Tetragonal Pb8Se3STe4 from first principles

Pb8Se3STe4 was derived from Pb2SeTe (P4/mmm; itself made from PbTe by substitution) by replacing 25% of the Se by S in an ordered pattern.

Method
Our DFT code relaxed the cell in r2SCAN, with our DFT code's soft PAW datasets, plane waves to 500 eV, Gaussian smearing of 0.02 eV. That geometry also served for the hybrid HSE06 (VASP). A copy was also relaxed with PBEsol (our DFT code).

Computing times, on virtual CPUs of a shared Intel Xeon (Granite Rapids) server
Method | k-points | One run
r2SCAN (our DFT code) | 4×4×4 | 2.1 min on 2 CPUs
r2SCAN (GPAW) | 4×4×4 | not given
PBEsol (our DFT code) | 4×4×4 | 3 min on 1 CPU
HSE06 (VASP) | 2×2×2 | not given
One run is the wall time to compute the 16-atom cell from scratch, at fixed geometry with those k-points, plus any analysis of its bands, orbitals and charges, which differs between methods.

A machine-learned potential finds that this structure, once disturbed, distorts and gains at least 12 meV per atom. Spin-orbit coupling is left out of the properties listed below, though the crystal holds Pb and Te. The formation energy's elemental references include the S8 molecule.

Structure
The crystal is tetragonal (I4/mmm). Its primitive cell in POSCAR format:
Pb8Se3STe4
1.0
0 8.9794 0
-8.9794 0 0
4.4897 4.4897 6.3519
S Se Te Pb
1 3 4 8
Direct
0 0 0.5
0 0.5 0.5
0.5 0 0.5
0.5 0.5 0.5
0 0 0
0 0.5 0
0.5 0 0
0.5 0.5 0
0.7514 0.2486 0.5
0.7514 0.7514 0.5
0.2486 0.2486 0.5
0.2486 0.7514 0.5
0.2423 0.7577 0.0155
0.25 0.25 0
0.75 0.75 0
0.7577 0.2423 0.9845

Properties
Property | r2SCAN | HSE06 | PBEsol
Band gap (eV) | 0.37 | 0.56 | 0.00
Formation energy (eV/atom) | −0.550 | n/a | −0.413
Volume per atom (Å³) | 32.01 | n/a | 30.73
Bulk modulus (GPa) | n/a | n/a | 49

In r2SCAN the gap is direct in this ordered cell; the valence edge is mainly Te p and Pb s; the conduction edge is mainly Pb p.

Stability
The polar vibrations of monochalcogenides of Ge, Sn or Pb are sensitive to the pseudopotential, the basis and, with a narrow gap or none, the k-mesh. Under one functional, two programs can differ on them by tens of cm⁻¹, and even on whether the cell is stable, so a difference between methods needn't come from the functional. At 0 K, PBEsol finds it unstable, with imaginary vibration at the zone centre (down to 49i cm⁻¹).